Relaxed structures: HfSn2Se6

In HfSn2Se6, every Se atom was replaced by S or Te. Each began in the structure of HfSn2Se6, and the atoms and the lattice relaxed within its symmetry.

HfSn2Se6 (P-3m1), relaxed in vdW-DF3-opt2 (Quantum ESPRESSO):
{"group": "P-3m1", "cell": {"a": 3.808, "c": 18.5}, "sites": [["Hf", "1a", 0, 0, 0], ["Se", "2d", "1/3", "2/3", 0.0831], ["Se", "2d", "1/3", "2/3", 0.4198], ["Se", "2d", "1/3", "2/3", 0.7528], ["Sn", "2c", 0, 0, 0.3335]]}

HfSn2Se6 (P-3m1), relaxed in HSE06+D3(BJ) (our DFT code):
{"group": "P-3m1", "cell": {"a": 3.755, "c": 17.955}, "sites": [["Hf", "1a", 0, 0, 0], ["Se", "2d", "1/3", "2/3", 0.0863], ["Se", "2d", "1/3", "2/3", 0.4207], ["Se", "2d", "1/3", "2/3", 0.7544], ["Sn", "2c", 0, 0, 0.3331]]}

HfSn2Se6 (P-3m1), relaxed in rev-vdW-DF2 (CP2K):
{"group": "P-3m1", "cell": {"a": 3.858, "c": 18.542}, "sites": [["Hf", "1a", 0, 0, 0], ["Se", "2d", "1/3", "2/3", 0.0829], ["Se", "2d", "1/3", "2/3", 0.4215], ["Se", "2d", "1/3", "2/3", 0.7542], ["Sn", "2c", 0, 0, 0.3336]]}

HfSn2S6 (P-3m1), relaxed in rVV10 (our DFT code):
{"group": "P-3m1", "cell": {"a": 3.714, "c": 17.576}, "sites": [["Hf", "1a", 0, 0, 0], ["S", "2d", "1/3", "2/3", 0.0816], ["S", "2d", "1/3", "2/3", 0.4183], ["S", "2d", "1/3", "2/3", 0.7522], ["Sn", "2c", 0, 0, 0.333]]}

HfSn2S6 (P-3m1), relaxed in HSE06+D3(BJ) (our DFT code):
{"group": "P-3m1", "cell": {"a": 3.615, "c": 17.155}, "sites": [["Hf", "1a", 0, 0, 0], ["S", "2d", "1/3", "2/3", 0.0837], ["S", "2d", "1/3", "2/3", 0.4174], ["S", "2d", "1/3", "2/3", 0.7521], ["Sn", "2c", 0, 0, 0.3326]]}

HfSn2S6 (P-3m1), relaxed in rev-vdW-DF2 (CP2K):
{"group": "P-3m1", "cell": {"a": 3.698, "c": 17.373}, "sites": [["Hf", "1a", 0, 0, 0], ["S", "2d", "1/3", "2/3", 0.0816], ["S", "2d", "1/3", "2/3", 0.4198], ["S", "2d", "1/3", "2/3", 0.7539], ["Sn", "2c", 0, 0, 0.3329]]}

HfSn2Te6 (P-3m1), relaxed in r2SCAN+D3(BJ) (our DFT code):
{"group": "P-3m1", "cell": {"a": 4.063, "c": 20.285}, "sites": [["Hf", "1a", 0, 0, 0], ["Sn", "2c", 0, 0, 0.3339], ["Te", "2d", "1/3", "2/3", 0.0841], ["Te", "2d", "1/3", "2/3", 0.4211], ["Te", "2d", "1/3", "2/3", 0.7531]]}

HfSn2Te6 (P-3m1), relaxed in rVV10 (our DFT code):
{"group": "P-3m1", "cell": {"a": 4.15, "c": 19.76}, "sites": [["Hf", "1a", 0, 0, 0], ["Sn", "2c", 0, 0, 0.3375], ["Te", "2d", "1/3", "2/3", 0.0867], ["Te", "2d", "1/3", "2/3", 0.4335], ["Te", "2d", "1/3", "2/3", 0.7543]]}

HfSn2Te6 (P-3m1), relaxed in vdW-DF3-opt2 (Quantum ESPRESSO):
{"group": "P-3m1", "cell": {"a": 4.068, "c": 19.698}, "sites": [["Hf", "1a", 0, 0, 0], ["Sn", "2c", 0, 0, 0.3377], ["Te", "2d", "1/3", "2/3", 0.0867], ["Te", "2d", "1/3", "2/3", 0.4316], ["Te", "2d", "1/3", "2/3", 0.7533]]}

HfSn2Te6 (P-3m1), relaxed in HSE06+D3(BJ) (our DFT code):
{"group": "P-3m1", "cell": {"a": 4.005, "c": 19.1}, "sites": [["Hf", "1a", 0, 0, 0], ["Sn", "2c", 0, 0, 0.3342], ["Te", "2d", "1/3", "2/3", 0.0898], ["Te", "2d", "1/3", "2/3", 0.4259], ["Te", "2d", "1/3", "2/3", 0.7571]]}

HfSn2Te6 (P-3m1), relaxed in rev-vdW-DF2 (CP2K):
{"group": "P-3m1", "cell": {"a": 4.157, "c": 19.601}, "sites": [["Hf", "1a", 0, 0, 0], ["Sn", "2c", 0, 0, 0.3406], ["Te", "2d", "1/3", "2/3", 0.0863], ["Te", "2d", "1/3", "2/3", 0.4368], ["Te", "2d", "1/3", "2/3", 0.7506]]}

HfSn2S6 (P-3m1), held on the lattice of HfSn2Se6, relaxed in r2SCAN+D3(BJ) (our DFT code):
{"group": "P-3m1", "cell": {"a": 3.799, "c": 18.696}, "sites": [["Hf", "1a", 0, 0, 0], ["S", "2d", "1/3", "2/3", 0.073], ["S", "2d", "1/3", "2/3", 0.4088], ["S", "2d", "1/3", "2/3", 0.7431], ["Sn", "2c", 0, 0, 0.3328]]}

HfSn2S6 (P-3m1), held on the lattice of HfSn2Se6, relaxed in rVV10 (our DFT code):
{"group": "P-3m1", "cell": {"a": 3.879, "c": 18.461}, "sites": [["Hf", "1a", 0, 0, 0], ["S", "2d", "1/3", "2/3", 0.0739], ["S", "2d", "1/3", "2/3", 0.4127], ["S", "2d", "1/3", "2/3", 0.745], ["Sn", "2c", 0, 0, 0.3339]]}

HfSn2S6 (P-3m1), held on the lattice of HfSn2Se6, relaxed in HSE06+D3(BJ) (our DFT code):
{"group": "P-3m1", "cell": {"a": 3.755, "c": 17.955}, "sites": [["Hf", "1a", 0, 0, 0], ["S", "2d", "1/3", "2/3", 0.0769], ["S", "2d", "1/3", "2/3", 0.4108], ["S", "2d", "1/3", "2/3", 0.7466], ["Sn", "2c", 0, 0, 0.3321]]}

HfSn2S6 (P-3m1), held on the lattice of HfSn2Se6, relaxed in rev-vdW-DF2 (CP2K):
{"group": "P-3m1", "cell": {"a": 3.858, "c": 18.544}, "sites": [["Hf", "1a", 0, 0, 0], ["S", "2d", "1/3", "2/3", 0.0728], ["S", "2d", "1/3", "2/3", 0.4126], ["S", "2d", "1/3", "2/3", 0.7461], ["Sn", "2c", 0, 0, 0.3333]]}
